Crystal record: Ba2ZrMnO6 (P4/mmm)

This crystal was derived from Sr2ZrVO6 (P4/mmm; itself made from SrVO3 by substitution) by replacing V by Mn, then replacing Sr by Ba.

We optimised the atoms and lattice with plane-wave PBE, keeping the symmetry. For comparison we relaxed it with the machine-learned potential PET-OMat-S.

Computing times, on virtual CPUs of a shared Intel Xeon (Granite Rapids) server
Method | k-points | One run
PBE | 6×6×8 | 62 s on 1 CPU
r2SCAN | 6×6×8 | 1.8 min on 2 CPUs
HSE06 | 4×4×5 | 2.6 min on 4 CPUs
PET-OMat-S | n/a | under 1 s on 1 CPU
One run is the wall time to compute the 10-atom cell from scratch, at fixed geometry with those k-points, plus any analysis of its bands, orbitals and charges, which differs between methods.

The density of states is a broadened average over interpolated bands, and can be 20% or more from the value at the Fermi level itself. PBE often misses the gap of magnetic compounds like this one. The formation energy's elemental references include antiferromagnetic fcc Mn. Bulk Ba2ZrMnO6 was computed with parallel spins. At its relaxed geometry under PBE, the lower of two antiparallel starts ends about 40 meV per magnetic atom lower, so the moment, gap and stability given are not the ground state's.

data_Ba2ZrMnO6
_symmetry_space_group_name_H-M 'P4/mmm'
_symmetry_Int_Tables_number 123
_cell_length_a 5.712
_cell_length_b 5.712
_cell_length_c 4.157
_cell_angle_alpha 90
_cell_angle_beta 90
_cell_angle_gamma 90
loop_
_atom_site_label
_atom_site_fract_x
_atom_site_fract_y
_atom_site_fract_z
O1 0.2387 0.2387 0.5
O2 0.5 0.5 0
O3 0 0 0
Mn1 0 0 0.5
Ba1 0 0.5 0
Zr1 0.5 0.5 0.5

Formation energy (eV/atom): PBE gives −2.727
Spin moment per atom (μB): PBE gives 0.30
Volume per atom (Å³): PBE gives 13.56, PET-OMat-S gives 13.91
Bulk modulus (GPa): PET-OMat-S gives 136
Density of states within 0.4 eV of E_F (states/eV per atom): PBE gives 0.11

It has no band gap in PBE, and the states at the Fermi level are mainly O p and Mn d.

At 0 K, PBE finds it unstable in this magnetic order.